Computed properties of Na3TiF7 (R3m)

Na3TiF7 was modelled from Ag3TiF7 (R3m) by replacing Ag by Na.

Method
Structure relaxed by PBEsol in our DFT code. Also run on that structure: G0W0@r2SCAN (VASP). Relaxed separately: the machine-learned potential PET-MAD-S 1.6+D3(BJ).

Computing times, on virtual CPUs of a shared AMD EPYC server
Method | k-points | One run
PBEsol (our DFT code) | 5×5×5 | 23 s on 1 CPU
r2SCAN (our DFT code) | 5×5×5 | 14 s on 1 CPU
TASK (VASP) | 5×5×5 | not given
DD-RSH-CAM (VASP) | 3×3×3 | not given
HSE06 (VASP) | 3×3×3 | not given
G0W0@r2SCAN (VASP) | 3×3×3 | not given
evGW@r2SCAN (VASP) | 2×2×2 | not given
G0W0+BSE (VASP) | 5×5×5 | not given
PET-MAD-S 1.6+D3(BJ) | n/a | under 1 s on 1 CPU
One run is the wall time to compute the 11-atom cell from scratch, at fixed geometry with those k-points, plus any analysis of its bands, orbitals and charges, which differs between methods. One run of DD-RSH-CAM (VASP) leaves out the run for its permittivity. The time of a method with +BSE in its name includes its semilocal bands and screening, but not the run whose gap it borrows.

A machine-learned potential finds that this structure, once disturbed, distorts and gains at least 19 meV per atom. The G0W0@r2SCAN gap is rough, as its basis and k-mesh aren't fully converged.

Structure
data_Na3TiF7
_symmetry_space_group_name_H-M 'R3m'
_symmetry_Int_Tables_number 160
_cell_length_a 7.24
_cell_length_b 7.24
_cell_length_c 9.413
_cell_angle_alpha 90
_cell_angle_beta 90
_cell_angle_gamma 120
loop_
_atom_site_label
_atom_site_fract_x
_atom_site_fract_y
_atom_site_fract_z
F1 0 0 0.4242
F2 0.4258 0.2129 0.0931
F3 0.1833 0.3666 0.2415
Ti1 0 0 0.6307
Na1 0.3221 0.161 0.3293

Stability
At 0 K, PBEsol finds no imaginary vibration at the zone centre.

Properties
Band gap (eV): PBEsol gives 4.15, G0W0@r2SCAN gives 8.35
Formation energy (eV/atom): PBEsol gives −3.053, PET-MAD-S 1.6+D3(BJ) gives −3.352
Volume per atom (Å³): PBEsol gives 12.95, PET-MAD-S 1.6+D3(BJ) gives 12.39
Mean static permittivity: PBEsol gives 12.0

In PBEsol the gap is direct; the valence edge is mainly F p; the conduction edge is mainly Ti d. evGW@r2SCAN tends to overestimate gaps. The self-consistent evGW@r2SCAN in the program VASP gives a band gap of 10.90 eV. The hybrid DD-RSH-CAM in the program VASP disagrees on the band gap, giving 11.24 eV. TASK in the program GPAW has no result, as it didn't converge within the allowed steps. Excitons were added by the Bethe-Salpeter equation (G0W0+BSE, in VASP), on r2SCAN bands moved rigidly to the gap of G0W0@r2SCAN. In tests, such excitons' binding energies lay 10 to 90% above those of published calculations. The ions are held still. In a polar crystal their screening weakens the real binding, at times severalfold if it is well under 1 eV. The equation's k-mesh and limited bands can put its refractive index 5% off, or 10% near the absorption edge. Too narrow a borrowed gap puts the excitons too low by as much, and an index too high. In G0W0+BSE, the lowest direct exciton's binding energy is 3.67 eV, the lowest bright exciton's energy is 5.62 eV and the mean refractive index at 589 nm is 1.44. The binding energy counts from the smallest direct gap, and that exciton is dark or weak.